Computed properties of Tl2SnMg2Te4 (C2/m)

This crystal was built from Cs2SnZn2Te4 (C2/m) by replacing Cs by Tl, then replacing Zn by Mg.

How was it computed?
r2SCAN: meta-GGA DFT (our DFT code), gave the structure
HSE06: hybrid DFT (VASP), at the r2SCAN geometry
PBEsol: plane-wave DFT (our DFT code), relaxed for itself
PET-OMAD-S: machine-learned potential, relaxed for itself

Computing times, on virtual CPUs of a shared AMD EPYC server
Method | k-points | One run
r2SCAN (our DFT code) | 6×6×3 | 88 s on 1 CPU
PBEsol (our DFT code) | 6×6×3 | 69 s on 1 CPU
mBJ (VASP) | 6×6×3 | not given
MS0 (VASP) | 6×6×3 | not given
HSE06 (VASP) | 3×3×2 | not given
HISS+SOC (our DFT code) | 4×4×2 | 3 min on 8 CPUs
PET-OMAD-S | n/a | under 1 s on 1 CPU
One run is the wall time to compute the 9-atom cell from scratch, at fixed geometry with those k-points, plus any analysis of its bands, orbitals and charges, which differs between methods. Semilocal runs correct the energies, forces and stresses of HISS+SOC (our DFT code) for a coarse k-mesh, and a single run's time leaves them out.

Spin-orbit coupling is left out of the properties listed below, though the crystal holds Te and Tl.

Where are the atoms?
The crystal is monoclinic (C2/m). Its primitive cell in POSCAR format:
Tl2SnMg2Te4
1.0
0 -4.5381 0
-8.4569 2.269 -0.049
2.8501 0 -7.964
Mg Sn Te Tl
2 1 4 2
Direct
0.6726 0.3451 0.9795
0.3274 0.6549 0.0205
0 0 0
0.7944 0.5889 0.8111
0.2056 0.4111 0.1889
0.5143 0.0285 0.7443
0.4857 0.9715 0.2557
0.8836 0.7672 0.4577
0.1164 0.2328 0.5423

Mg has 4 Te at 2.76 to 2.87 Å; Sn has 6 Te at 3.20 to 3.31 Å.

What does the calculation predict?
Property | r2SCAN | HSE06 | PBEsol | PET-OMAD-S
Band gap (eV) | 0.93 | 1.09 | 0.47 | n/a
Formation energy (eV/atom) | −0.611 | n/a | −0.480 | −0.493
Volume per atom (Å³) | 34.03 | n/a | 31.90 | 31.81
Bulk modulus (GPa) | n/a | n/a | 25 | 23
Harmonic-mean electron mass (m_e) | 0.206 | n/a | 0.164 | n/a
Harmonic-mean hole mass (m_e) | 0.31 | n/a | 0.26 | n/a
Shear modulus (GPa) | n/a | n/a | 12 | 13

In r2SCAN the gap is indirect; the valence edge is mainly Te p.

What is known of its stability?
At 0 K, r2SCAN finds no imaginary vibration at the zone centre.